Cubic Rb2CuMnF6 from first principles

The starting structure is Materials Project mp-1113808.

VASP relaxed the atoms and the lattice in PBE+U, with PBE PAW potentials (F, Mn_pv, Cu, Rb_sv), a 520 eV cutoff, Gaussian smearing of 0.05 eV, U = 3.9 eV on Mn d and 5×5×5 k-points along the computed cell's own vectors. r2SCAN was run once at that geometry, with no U, from the same starting spins. The spins are collinear and spin–orbit coupling is left out, so no moment has an orbital part. An atom's moment is the part within a sphere round it, so the atoms' moments needn't add up to the cell's. In a test, such moments on V to Ni lay typically 0.2 to 0.4 μB from measured ordered moments. In a test, a search of spin orders like the one below ended with antiparallel spins for three in four known antiferromagnets, and with parallel ones for seven in eight ferromagnets.

Computing times, on virtual CPUs of a shared server
Method | k-points | Work | Runs | Total CPU time
PBE+U (VASP) | 5×5×5 | 1 cell of 10 atoms, relaxed | 6 | 3.9 h
r2SCAN (VASP) | 5×5×5 | 1 cell of 10 atoms, fixed geometry | 1 | 88 min
A total includes any relaxation, mostly from another method's geometry, and further runs for band edges, spin states, other properties or references, whose cells and meshes can differ.

A machine-learned potential finds that the relaxed structure, once disturbed, distorts and gains about 8 meV per atom or more. In a metal, r2SCAN tends to overstate moments. The PBE+U formation energy is against the pure elements, each relaxed by the same method but with no U on Mn. It includes the fitted corrections of Wang et al. (2021) that the Materials Project uses: −0.462 eV for each F and −1.668 eV for each Mn. In a test on known compounds, such values lay typically 0.05 eV per atom from measured enthalpies, and over 0.18 in one case of ten. It doesn't show whether the crystal is stable against other compounds.

Property | Method and value
Net spin moment of the 10-atom cell | PBE+U gives 4.00 μB, r2SCAN gives 4.00 μB
Formation energy | PBE+U gives −2.689 eV/atom
Volume | PBE+U gives 15.03 Å³ per atom

In PBE+U the state given has antiparallel spins that don't cancel, and no gap or one of under 0.1 eV. Its spins started with sizes of 5 μB on Mn and 1 μB on Cu. The crystal was first relaxed from a start with parallel spins, and two other patterns of signs were then tried at that geometry. The first state is the one given. The nearest other had antiparallel spins that cancel, and lay 63 meV per atom of Cu or Mn above it. An order that wasn't tried may lie lower. The relaxation kept the symmetry of the atoms and their starting spins. Any distortions of under 0.02 Å were then averaged out.

The crystal is cubic, Fm-3m (No. 225), with a = 8.440 Å. These and the sites are of the conventional cell, and the computed one has 10 atoms.

Element | Site | Position | Spin moment in PBE+U (μB) | Spin moment in r2SCAN (μB)
F | 24e | 0, 0, 0.2500 | −0.02 | 0.00
Mn | 4a | 0, 0, 0 | 4.53 | 4.40
Cu | 4b | 0, 0, 1/2 | −0.59 | −0.57
Rb | 8c | 1/4, 1/4, 1/4 | 0.00 | 0.00